Computed properties of PtMoSe2Te2 (P-6m2)

This crystal was derived from WMoSe2Te2 (P-6m2; itself made from MoTe2 by substitution) by replacing W by Pt.

Method
The geometry is from rev-vdW-DF2 (VASP, 500 eV cutoff) under symmetry constraints. Values from LDA (GPAW) follow a separate relaxation.

Computing times, on virtual CPUs of a shared server
Method | k-points | One run
rev-vdW-DF2 (VASP) | 14×14×3 | not given
LDA (GPAW) | 14×14×3 | 1.7 min on 2 CPUs
r2SCAN+rVV10 (VASP) | 14×14×3 | not given
One run is the wall time to compute the 6-atom cell from scratch, at fixed geometry with those k-points, plus any analysis of its bands, orbitals and charges, which differs between methods.

A machine-learned potential finds that this structure, once disturbed, distorts and gains at least 41 meV per atom. The density of states is a broadened average over interpolated bands, and can be 20% or more from the value at the Fermi level itself.

Structure
The crystal is hexagonal (P-6m2). Its primitive cell in fractional coordinates:
a, b, c = 3.442, 3.442, 13.409 Å; α, β, γ = 90°, 90°, 120°
Se 0 0 0.3782
Se 0 0 0.6218
Mo 0.3333 0.6667 0.5
Te 0.3333 0.6667 0.8602
Te 0.3333 0.6667 0.1398
Pt 0 0 0

Properties
Method | Formation energy (eV/atom) | Volume per atom (Å³) | Density of states at E_F (states/eV per atom)
rev-vdW-DF2 | −0.289 | 22.93 | 0.38
LDA | −0.330 | 21.46 | 0.34

It has no band gap in rev-vdW-DF2, and the states at the Fermi level are mainly Te p and Pt d.